Relaxed structures: BC2P

A uniaxial stress strained BC2P along [100]. Positive strain is tensile. The atoms and the rest of the lattice relaxed, so that the only stress is the imposed one.

BC2P (P2221), -1.2% uniaxial strain along [100], relaxed in PBE (VASP):
{"group": "P222_1", "cell": {"a": 4.008, "b": 4.087, "c": 4.045}, "sites": [["B", "2c", 0, 0.2933, 0.75], ["C", "2b", 0.2602, 0.5, 0.5], ["C", "2d", 0.5, 0.2821, 0.25], ["P", "2a", 0.248, 0, 0]]}

BC2P (P2221), -2.4% uniaxial strain along [100], relaxed in PBE (VASP):
{"group": "P222_1", "cell": {"a": 3.959, "b": 4.095, "c": 4.055}, "sites": [["B", "2c", 0, 0.2932, 0.75], ["C", "2b", 0.2597, 0.5, 0.5], ["C", "2d", 0.5, 0.2826, 0.25], ["P", "2a", 0.2479, 0, 0]]}

BC2P (P2221), -3.6% uniaxial strain along [100], relaxed in PBE (VASP):
{"group": "P222_1", "cell": {"a": 3.91, "b": 4.105, "c": 4.066}, "sites": [["B", "2c", 0, 0.2932, 0.75], ["C", "2b", 0.2593, 0.5, 0.5], ["C", "2d", 0.5, 0.2832, 0.25], ["P", "2a", 0.2479, 0, 0]]}

BC2P (P2221), -3.6% uniaxial strain along [100], other dimensions held, relaxed in PBE (VASP):
{"group": "P222_1", "cell": {"a": 3.91, "b": 4.079, "c": 4.035}, "sites": [["B", "2c", 0, 0.2937, 0.75], ["C", "2b", 0.26, 0.5, 0.5], ["C", "2d", 0.5, 0.2832, 0.25], ["P", "2a", 0.2477, 0, 0]]}
